Relaxed structures: HfZrGe2O8

In HfZrGe2O8, one Ge atom in 6 (site 1 of 2) was replaced by Al, In or Sb. All runs used one cell of 36 atoms, in which the atoms and the lattice relaxed.

HfZrGe2O8 (I-4m2), relaxed in PBEsol (GPAW):
{"group": "I-4m2", "cell": {"a": 6.703, "c": 6.277}, "sites": [["Ge", "2b", 0, 0, 0.5], ["Ge", "2d", 0, 0.5, 0.75], ["Hf", "2c", 0, 0.5, 0.25], ["O", "8i", 0, 0.1878, 0.3031], ["O", "8i", 0, 0.3129, 0.9478], ["Zr", "2a", 0, 0, 0]]}

Al substituting for Ge (site 1 of 2) in HfZrGe2O8 (I-4m2), 1 in 6, spin-polarized, relaxed in PBEsol (GPAW):
{"group": "I-4m2", "cell": {"a": 6.697, "c": 18.845}, "sites": [["Al", "2a", 0, 0, 0], ["Ge", "2c", 0, 0.5, 0.25], ["Ge", "4e", 0, 0, 0.3325], ["Ge", "4f", 0, 0.5, 0.5824], ["Hf", "2d", 0, 0.5, 0.75], ["Hf", "4f", 0, 0.5, 0.0844], ["O", "8i", 0, 0.1874, 0.3984], ["O", "8i", 0, 0.1885, 0.0648], ["O", "8i", 0, 0.1886, 0.7327], ["O", "8i", 0, 0.3119, 0.5171], ["O", "8i", 0, 0.3123, 0.1845], ["O", "8i", 0, 0.3133, 0.8515], ["Zr", "2b", 0, 0, 0.5], ["Zr", "4e", 0, 0, 0.164]]}

In substituting for Ge (site 1 of 2) in HfZrGe2O8 (I-4m2), 1 in 6, spin-polarized, relaxed in PBEsol (GPAW):
{"group": "I-4m2", "cell": {"a": 6.708, "c": 19.218}, "sites": [["Ge", "2c", 0, 0.5, 0.25], ["Ge", "4e", 0, 0, 0.3333], ["Ge", "4f", 0, 0.5, 0.5831], ["Hf", "2d", 0, 0.5, 0.75], ["Hf", "4f", 0, 0.5, 0.0872], ["In", "2a", 0, 0, 0], ["O", "8i", 0, 0.1866, 0.3985], ["O", "8i", 0, 0.1885, 0.7314], ["O", "8i", 0, 0.1936, 0.0767], ["O", "8i", 0, 0.3128, 0.1867], ["O", "8i", 0, 0.3136, 0.5172], ["O", "8i", 0, 0.3147, 0.8507], ["Zr", "2b", 0, 0, 0.5], ["Zr", "4e", 0, 0, 0.1691]]}

Sb substituting for Ge (site 1 of 2) in HfZrGe2O8 (I-4m2), 1 in 6, spin-polarized, relaxed in PBEsol (GPAW):
{"group": "I-4m2", "cell": {"a": 6.721, "c": 19.159}, "sites": [["Ge", "2c", 0, 0.5, 0.25], ["Ge", "4e", 0, 0, 0.3338], ["Ge", "4f", 0, 0.5, 0.5836], ["Hf", "2d", 0, 0.5, 0.75], ["Hf", "4f", 0, 0.5, 0.0875], ["O", "8i", 0, 0.1871, 0.3986], ["O", "8i", 0, 0.1875, 0.7315], ["O", "8i", 0, 0.194, 0.0745], ["O", "8i", 0, 0.3129, 0.1862], ["O", "8i", 0, 0.3138, 0.5174], ["O", "8i", 0, 0.3141, 0.8501], ["Sb", "2a", 0, 0, 0], ["Zr", "2b", 0, 0, 0.5], ["Zr", "4e", 0, 0, 0.1703]]}
